Relaxed structures: AuAg9InSn

A uniaxial stress strained AuAg9InSn along [001]. Positive strain is tensile. The atoms and the rest of the lattice relaxed, so that the only stress is the imposed one.

AuAg9InSn (P4mm), relaxed in PBEsol (VASP):
{"group": "P4mm", "cell": {"a": 4.16, "c": 12.152}, "sites": [["Ag", "1b", 0.5, 0.5, 0.0012], ["Ag", "1b", 0.5, 0.5, 0.3344], ["Ag", "1b", 0.5, 0.5, 0.6641], ["Ag", "2c", 0, 0.5, 0.173], ["Ag", "2c", 0, 0.5, 0.4955], ["Ag", "2c", 0, 0.5, 0.8314], ["Au", "1a", 0, 0, 0.3346], ["In", "1a", 0, 0, 0.6617], ["Sn", "1a", 0, 0, 0.0042]]}

AuAg9InSn (P4mm), relaxed in PBE (SIESTA):
{"group": "P4mm", "cell": {"a": 4.27, "c": 12.447}, "sites": [["Ag", "1b", 0.5, 0.5, 0.002], ["Ag", "1b", 0.5, 0.5, 0.3347], ["Ag", "1b", 0.5, 0.5, 0.6631], ["Ag", "2c", 0, 0.5, 0.1742], ["Ag", "2c", 0, 0.5, 0.4949], ["Ag", "2c", 0, 0.5, 0.8309], ["Au", "1a", 0, 0, 0.3346], ["In", "1a", 0, 0, 0.6617], ["Sn", "1a", 0, 0, 0.004]]}

AuAg9InSn (P4mm), -2% uniaxial strain along [001], relaxed in r2SCAN (VASP):
{"group": "P4mm", "cell": {"a": 4.251, "c": 12.039}, "sites": [["Ag", "1b", 0.5, 0.5, 0.0015], ["Ag", "1b", 0.5, 0.5, 0.3347], ["Ag", "1b", 0.5, 0.5, 0.6636], ["Ag", "2c", 0, 0.5, 0.1733], ["Ag", "2c", 0, 0.5, 0.4955], ["Ag", "2c", 0, 0.5, 0.8311], ["Au", "1a", 0, 0, 0.3347], ["In", "1a", 0, 0, 0.6616], ["Sn", "1a", 0, 0, 0.0041]]}

AuAg9InSn (P4mm), -2% uniaxial strain along [001], relaxed in PBEsol (VASP):
{"group": "P4mm", "cell": {"a": 4.195, "c": 11.911}, "sites": [["Ag", "1b", 0.5, 0.5, 0.0013], ["Ag", "1b", 0.5, 0.5, 0.3346], ["Ag", "1b", 0.5, 0.5, 0.6639], ["Ag", "2c", 0, 0.5, 0.1731], ["Ag", "2c", 0, 0.5, 0.4955], ["Ag", "2c", 0, 0.5, 0.8313], ["Au", "1a", 0, 0, 0.3347], ["In", "1a", 0, 0, 0.6613], ["Sn", "1a", 0, 0, 0.0044]]}

AuAg9InSn (P4mm), -2% uniaxial strain along [001], relaxed in PBE (SIESTA):
{"group": "P4mm", "cell": {"a": 4.308, "c": 12.194}, "sites": [["Ag", "1b", 0.5, 0.5, 0.002], ["Ag", "1b", 0.5, 0.5, 0.3348], ["Ag", "1b", 0.5, 0.5, 0.6629], ["Ag", "2c", 0, 0.5, 0.1743], ["Ag", "2c", 0, 0.5, 0.4949], ["Ag", "2c", 0, 0.5, 0.8307], ["Au", "1a", 0, 0, 0.3348], ["In", "1a", 0, 0, 0.6614], ["Sn", "1a", 0, 0, 0.0042]]}

AuAg9InSn (P4mm), -1% uniaxial strain along [001], relaxed in r2SCAN (VASP):
{"group": "P4mm", "cell": {"a": 4.232, "c": 12.162}, "sites": [["Ag", "1b", 0.5, 0.5, 0.0014], ["Ag", "1b", 0.5, 0.5, 0.3346], ["Ag", "1b", 0.5, 0.5, 0.6637], ["Ag", "2c", 0, 0.5, 0.1732], ["Ag", "2c", 0, 0.5, 0.4955], ["Ag", "2c", 0, 0.5, 0.8312], ["Au", "1a", 0, 0, 0.3347], ["In", "1a", 0, 0, 0.6618], ["Sn", "1a", 0, 0, 0.004]]}

AuAg9InSn (P4mm), -1% uniaxial strain along [001], relaxed in PBEsol (VASP):
{"group": "P4mm", "cell": {"a": 4.177, "c": 12.032}, "sites": [["Ag", "1b", 0.5, 0.5, 0.0013], ["Ag", "1b", 0.5, 0.5, 0.3345], ["Ag", "1b", 0.5, 0.5, 0.664], ["Ag", "2c", 0, 0.5, 0.173], ["Ag", "2c", 0, 0.5, 0.4955], ["Ag", "2c", 0, 0.5, 0.8314], ["Au", "1a", 0, 0, 0.3346], ["In", "1a", 0, 0, 0.6616], ["Sn", "1a", 0, 0, 0.0043]]}

AuAg9InSn (P4mm), -1% uniaxial strain along [001], relaxed in PBE (SIESTA):
{"group": "P4mm", "cell": {"a": 4.291, "c": 12.318}, "sites": [["Ag", "1b", 0.5, 0.5, 0.002], ["Ag", "1b", 0.5, 0.5, 0.3348], ["Ag", "1b", 0.5, 0.5, 0.663], ["Ag", "2c", 0, 0.5, 0.1742], ["Ag", "2c", 0, 0.5, 0.4949], ["Ag", "2c", 0, 0.5, 0.8308], ["Au", "1a", 0, 0, 0.3347], ["In", "1a", 0, 0, 0.6617], ["Sn", "1a", 0, 0, 0.0041]]}

AuAg9InSn (P4mm), +1% uniaxial strain along [001], relaxed in r2SCAN (VASP):
{"group": "P4mm", "cell": {"a": 4.199, "c": 12.407}, "sites": [["Ag", "1b", 0.5, 0.5, 0.0013], ["Ag", "1b", 0.5, 0.5, 0.3344], ["Ag", "1b", 0.5, 0.5, 0.664], ["Ag", "2c", 0, 0.5, 0.1731], ["Ag", "2c", 0, 0.5, 0.4955], ["Ag", "2c", 0, 0.5, 0.8313], ["Au", "1a", 0, 0, 0.3346], ["In", "1a", 0, 0, 0.6622], ["Sn", "1a", 0, 0, 0.0037]]}

AuAg9InSn (P4mm), +1% uniaxial strain along [001], relaxed in PBEsol (VASP):
{"group": "P4mm", "cell": {"a": 4.139, "c": 12.275}, "sites": [["Ag", "1b", 0.5, 0.5, 0.001], ["Ag", "1b", 0.5, 0.5, 0.3342], ["Ag", "1b", 0.5, 0.5, 0.6644], ["Ag", "2c", 0, 0.5, 0.1728], ["Ag", "2c", 0, 0.5, 0.4955], ["Ag", "2c", 0, 0.5, 0.8316], ["Au", "1a", 0, 0, 0.3345], ["In", "1a", 0, 0, 0.662], ["Sn", "1a", 0, 0, 0.0041]]}

AuAg9InSn (P4mm), +1% uniaxial strain along [001], relaxed in PBE (SIESTA):
{"group": "P4mm", "cell": {"a": 4.253, "c": 12.567}, "sites": [["Ag", "1b", 0.5, 0.5, 0.0018], ["Ag", "1b", 0.5, 0.5, 0.3346], ["Ag", "1b", 0.5, 0.5, 0.6632], ["Ag", "2c", 0, 0.5, 0.1742], ["Ag", "2c", 0, 0.5, 0.4948], ["Ag", "2c", 0, 0.5, 0.8309], ["Au", "1a", 0, 0, 0.3346], ["In", "1a", 0, 0, 0.6617], ["Sn", "1a", 0, 0, 0.004]]}

AuAg9InSn (P4mm), +2% uniaxial strain along [001], relaxed in r2SCAN (VASP):
{"group": "P4mm", "cell": {"a": 4.178, "c": 12.53}, "sites": [["Ag", "1b", 0.5, 0.5, 0.001], ["Ag", "1b", 0.5, 0.5, 0.3343], ["Ag", "1b", 0.5, 0.5, 0.6643], ["Ag", "2c", 0, 0.5, 0.1729], ["Ag", "2c", 0, 0.5, 0.4956], ["Ag", "2c", 0, 0.5, 0.8315], ["Au", "1a", 0, 0, 0.3344], ["In", "1a", 0, 0, 0.6625], ["Sn", "1a", 0, 0, 0.0036]]}

AuAg9InSn (P4mm), +2% uniaxial strain along [001], relaxed in PBEsol (VASP):
{"group": "P4mm", "cell": {"a": 4.122, "c": 12.397}, "sites": [["Ag", "1b", 0.5, 0.5, 0.0008], ["Ag", "1b", 0.5, 0.5, 0.3342], ["Ag", "1b", 0.5, 0.5, 0.6646], ["Ag", "2c", 0, 0.5, 0.1727], ["Ag", "2c", 0, 0.5, 0.4955], ["Ag", "2c", 0, 0.5, 0.8316], ["Au", "1a", 0, 0, 0.3344], ["In", "1a", 0, 0, 0.6621], ["Sn", "1a", 0, 0, 0.0041]]}

AuAg9InSn (P4mm), +2% uniaxial strain along [001], relaxed in PBE (SIESTA):
{"group": "P4mm", "cell": {"a": 4.235, "c": 12.691}, "sites": [["Ag", "1b", 0.5, 0.5, 0.0016], ["Ag", "1b", 0.5, 0.5, 0.3345], ["Ag", "1b", 0.5, 0.5, 0.6635], ["Ag", "2c", 0, 0.5, 0.1741], ["Ag", "2c", 0, 0.5, 0.4948], ["Ag", "2c", 0, 0.5, 0.8311], ["Au", "1a", 0, 0, 0.3345], ["In", "1a", 0, 0, 0.662], ["Sn", "1a", 0, 0, 0.004]]}

AuAg9InSn (P4mm), +2% uniaxial strain along [001], other dimensions held, relaxed in r2SCAN (VASP):
{"group": "P4mm", "cell": {"a": 4.216, "c": 12.53}, "sites": [["Ag", "1b", 0.5, 0.5, 0.0014], ["Ag", "1b", 0.5, 0.5, 0.3345], ["Ag", "1b", 0.5, 0.5, 0.6636], ["Ag", "2c", 0, 0.5, 0.1736], ["Ag", "2c", 0, 0.5, 0.4952], ["Ag", "2c", 0, 0.5, 0.8311], ["Au", "1a", 0, 0, 0.3347], ["In", "1a", 0, 0, 0.6622], ["Sn", "1a", 0, 0, 0.0038]]}

AuAg9InSn (P4mm), +2% uniaxial strain along [001], other dimensions held, relaxed in PBEsol (VASP):
{"group": "P4mm", "cell": {"a": 4.16, "c": 12.397}, "sites": [["Ag", "1b", 0.5, 0.5, 0.001], ["Ag", "1b", 0.5, 0.5, 0.3343], ["Ag", "1b", 0.5, 0.5, 0.6642], ["Ag", "2c", 0, 0.5, 0.1733], ["Ag", "2c", 0, 0.5, 0.4951], ["Ag", "2c", 0, 0.5, 0.8314], ["Au", "1a", 0, 0, 0.3345], ["In", "1a", 0, 0, 0.6617], ["Sn", "1a", 0, 0, 0.0044]]}

AuAg9InSn (P4mm), +2% uniaxial strain along [001], other dimensions held, relaxed in PBE (SIESTA):
{"group": "P4mm", "cell": {"a": 4.272, "c": 12.691}, "sites": [["Ag", "1b", 0.5, 0.5, 0.0018], ["Ag", "1b", 0.5, 0.5, 0.3347], ["Ag", "1b", 0.5, 0.5, 0.663], ["Ag", "2c", 0, 0.5, 0.1746], ["Ag", "2c", 0, 0.5, 0.4944], ["Ag", "2c", 0, 0.5, 0.831], ["Au", "1a", 0, 0, 0.3345], ["In", "1a", 0, 0, 0.6618], ["Sn", "1a", 0, 0, 0.0041]]}
